Relaxed structures: Y6Rh5Ga

Films of Y6Rh5Ga with (001) faces were cut to different thicknesses. Each has the bulk's composition, and bare surfaces. Indices refer to the conventional cell of the ordered crystal (Immm). On the cubic axes of the simpler crystal in which Ga and Rh aren't told apart, (001) is of the type {110}. The in-plane lattice was held at the bulk's, and all atoms relaxed.

Y6Rh5Ga (Immm), relaxed in PBEsol:
{"group": "Immm", "cell": {"a": 4.804, "b": 6.846, "c": 14.472}, "sites": [["Ga", "2c", 0, 0, 0.5], ["Rh", "2b", 0, 0.5, 0.5], ["Rh", "4i", 0, 0, 0.1678], ["Rh", "4j", 0, 0.5, 0.1649], ["Y", "4g", 0, 0.2416, 0], ["Y", "8l", 0, 0.2538, 0.3306]]}

Y6Rh5Ga (Immm), relaxed in r2SCAN+rVV10:
{"group": "Immm", "cell": {"a": 4.835, "b": 6.874, "c": 14.571}, "sites": [["Ga", "2c", 0, 0, 0.5], ["Rh", "2b", 0, 0.5, 0.5], ["Rh", "4i", 0, 0, 0.1678], ["Rh", "4j", 0, 0.5, 0.1652], ["Y", "4g", 0, 0.2421, 0], ["Y", "8l", 0, 0.2535, 0.3308]]}

The (001) surface of Y6Rh5Ga (Immm), 7.2 Å film, relaxed in r2SCAN:
12
Lattice="6.9023 0 0 0 4.8551 0 0 0 17.9017" pbc="T T F"
Y 1.743 0 6.422
Y 5.159 0 6.422
Rh 3.451 2.428 6.703
Rh 0 2.428 6.809
Ga 0 0 8.951
Rh 3.451 0 8.951
Y 1.793 2.428 8.951
Y 5.109 2.428 8.951
Rh 0 2.428 11.093
Rh 3.451 2.428 11.199
Y 1.743 0 11.479
Y 5.159 0 11.479

The (001) surface of Y6Rh5Ga (Immm), 7.2 Å film, relaxed in PBEsol:
12
Lattice="6.846 0 0 0 4.8037 0 0 0 17.9017" pbc="T T F"
Y 1.734 0 6.447
Y 5.112 0 6.447
Rh 3.423 2.402 6.726
Rh 0 2.402 6.836
Ga 0 0 8.951
Rh 3.423 0 8.951
Y 1.782 2.402 8.951
Y 5.064 2.402 8.951
Rh 0 2.402 11.065
Rh 3.423 2.402 11.176
Y 1.734 0 11.454
Y 5.112 0 11.454

The (001) surface of Y6Rh5Ga (Immm), 7.2 Å film, relaxed in r2SCAN+rVV10:
12
Lattice="6.8742 0 0 0 4.8353 0 0 0 17.9017" pbc="T T F"
Y 1.735 0 6.421
Y 5.139 0 6.421
Rh 3.437 2.418 6.71
Rh 0 2.418 6.816
Ga 0 0 8.951
Rh 3.437 0 8.951
Y 1.786 2.418 8.951
Y 5.088 2.418 8.951
Rh 0 2.418 11.086
Rh 3.437 2.418 11.192
Y 1.735 0 11.48
Y 5.139 0 11.48

The (001) surface of Y6Rh5Ga (Immm), 14.5 Å film, relaxed in r2SCAN:
24
Lattice="6.9023 0 0 0 4.8551 0 0 0 25.1339" pbc="T T F"
Y 1.766 0 6.359
Y 5.136 0 6.359
Rh 3.451 2.428 6.72
Rh 0 2.428 6.857
Ga 0 0 8.741
Rh 3.451 0 8.842
Y 1.789 2.428 8.946
Y 5.113 2.428 8.946
Y 1.741 0 11.366
Y 5.162 0 11.366
Rh 0 2.428 11.391
Rh 3.451 2.428 11.428
Rh 0 0 13.705
Rh 3.451 0 13.743
Y 1.711 2.428 13.768
Y 5.192 2.428 13.768
Y 1.662 0 16.188
Y 5.241 0 16.188
Rh 0 2.428 16.292
Ga 3.451 2.428 16.393
Rh 3.451 0 18.277
Rh 0 0 18.414
Y 1.685 2.428 18.775
Y 5.217 2.428 18.775

The (001) surface of Y6Rh5Ga (Immm), 14.5 Å film, relaxed in PBEsol:
24
Lattice="6.846 0 0 0 4.8037 0 0 0 25.1339" pbc="T T F"
Y 1.756 0 6.419
Y 5.09 0 6.419
Rh 3.423 2.402 6.784
Rh 0 2.402 6.923
Ga 0 0 8.767
Rh 3.423 0 8.861
Y 1.776 2.402 8.992
Y 5.07 2.402 8.992
Y 1.727 0 11.375
Y 5.119 0 11.375
Rh 0 2.402 11.408
Rh 3.423 2.402 11.447
Rh 0 0 13.687
Rh 3.423 0 13.725
Y 1.696 2.402 13.759
Y 5.149 2.402 13.759
Y 1.647 0 16.142
Y 5.199 0 16.142
Rh 0 2.402 16.273
Ga 3.423 2.402 16.367
Rh 3.423 0 18.21
Rh 0 0 18.35
Y 1.667 2.402 18.715
Y 5.179 2.402 18.715

The (001) surface of Y6Rh5Ga (Immm), 14.5 Å film, relaxed in r2SCAN+rVV10:
24
Lattice="6.8742 0 0 0 4.8353 0 0 0 25.1339" pbc="T T F"
Y 1.758 0 6.37
Y 5.116 0 6.37
Rh 3.437 2.418 6.743
Rh 0 2.418 6.876
Ga 0 0 8.752
Rh 3.437 0 8.863
Y 1.781 2.418 8.964
Y 5.093 2.418 8.964
Y 1.733 0 11.369
Y 5.142 0 11.369
Rh 0 2.418 11.396
Rh 3.437 2.418 11.433
Rh 0 0 13.701
Rh 3.437 0 13.738
Y 1.704 2.418 13.765
Y 5.17 2.418 13.765
Y 1.656 0 16.17
Y 5.219 0 16.17
Rh 0 2.418 16.271
Ga 3.437 2.418 16.382
Rh 3.437 0 18.257
Rh 0 0 18.39
Y 1.679 2.418 18.764
Y 5.195 2.418 18.764

The (001) surface of Y6Rh5Ga (Immm), 21.7 Å film, relaxed in r2SCAN:
36
Lattice="6.9023 0 0 0 4.8551 0 0 0 32.366" pbc="T T F"
Y 1.766 0 6.32
Y 5.137 0 6.32
Rh 3.451 2.428 6.683
Rh 0 2.428 6.826
Ga 0 0 8.691
Rh 3.451 0 8.802
Y 1.79 2.428 8.911
Y 5.112 2.428 8.911
Y 1.74 0 11.327
Y 5.162 0 11.327
Rh 0 2.428 11.357
Rh 3.451 2.428 11.385
Rh 0 0 13.724
Y 1.702 2.428 13.711
Y 5.201 2.428 13.711
Rh 3.451 0 13.758
Y 1.673 0 16.183
Y 5.229 0 16.183
Rh 0 2.428 16.183
Ga 3.451 2.428 16.183
Rh 0 0 18.642
Rh 3.451 0 18.608
Y 1.702 2.428 18.655
Y 5.201 2.428 18.655
Y 1.74 0 21.039
Y 5.162 0 21.039
Rh 0 2.428 21.009
Rh 3.451 2.428 20.981
Y 1.79 2.428 23.455
Y 5.112 2.428 23.455
Rh 3.451 0 23.564
Ga 0 0 23.675
Rh 0 2.428 25.541
Rh 3.451 2.428 25.683
Y 1.766 0 26.046
Y 5.137 0 26.046

The (001) surface of Y6Rh5Ga (Immm), 21.7 Å film, relaxed in PBEsol:
36
Lattice="6.846 0 0 0 4.8037 0 0 0 32.366" pbc="T T F"
Y 1.755 0 6.419
Y 5.091 0 6.419
Rh 3.423 2.402 6.784
Rh 0 2.402 6.928
Ga 0 0 8.759
Rh 3.423 0 8.859
Y 1.777 2.402 8.993
Y 5.069 2.402 8.993
Y 1.726 0 11.376
Y 5.12 0 11.376
Rh 0 2.402 11.41
Rh 3.423 2.402 11.441
Rh 0 0 13.746
Y 1.686 2.402 13.738
Y 5.16 2.402 13.738
Rh 3.423 0 13.786
Y 1.656 0 16.183
Y 5.19 0 16.183
Rh 0 2.402 16.183
Ga 3.423 2.402 16.183
Rh 0 0 18.62
Rh 3.423 0 18.58
Y 1.686 2.402 18.628
Y 5.16 2.402 18.628
Rh 3.423 2.402 20.925
Y 1.726 0 20.99
Y 5.12 0 20.99
Rh 0 2.402 20.956
Y 1.777 2.402 23.373
Y 5.069 2.402 23.373
Rh 3.423 0 23.507
Ga 0 0 23.607
Rh 0 2.402 25.438
Rh 3.423 2.402 25.582
Y 1.755 0 25.947
Y 5.091 0 25.947

The (001) surface of Y6Rh5Ga (Immm), 21.7 Å film, relaxed in r2SCAN+rVV10:
36
Lattice="6.8742 0 0 0 4.8353 0 0 0 32.366" pbc="T T F"
Y 1.757 0 6.345
Y 5.117 0 6.345
Rh 3.437 2.418 6.72
Rh 0 2.418 6.859
Ga 0 0 8.715
Rh 3.437 0 8.836
Y 1.782 2.418 8.943
Y 5.092 2.418 8.943
Y 1.732 0 11.344
Y 5.142 0 11.344
Rh 0 2.418 11.376
Rh 3.437 2.418 11.404
Rh 0 0 13.734
Y 1.695 2.418 13.722
Y 5.179 2.418 13.722
Rh 3.437 0 13.766
Y 1.667 0 16.183
Y 5.207 0 16.183
Rh 0 2.418 16.183
Ga 3.437 2.418 16.183
Rh 0 0 18.632
Rh 3.437 0 18.6
Y 1.695 2.418 18.644
Y 5.179 2.418 18.644
Y 1.732 0 21.022
Y 5.142 0 21.022
Rh 0 2.418 20.99
Rh 3.437 2.418 20.962
Y 1.782 2.418 23.423
Y 5.092 2.418 23.423
Rh 3.437 0 23.53
Ga 0 0 23.651
Rh 0 2.418 25.507
Rh 3.437 2.418 25.646
Y 1.757 0 26.021
Y 5.117 0 26.021
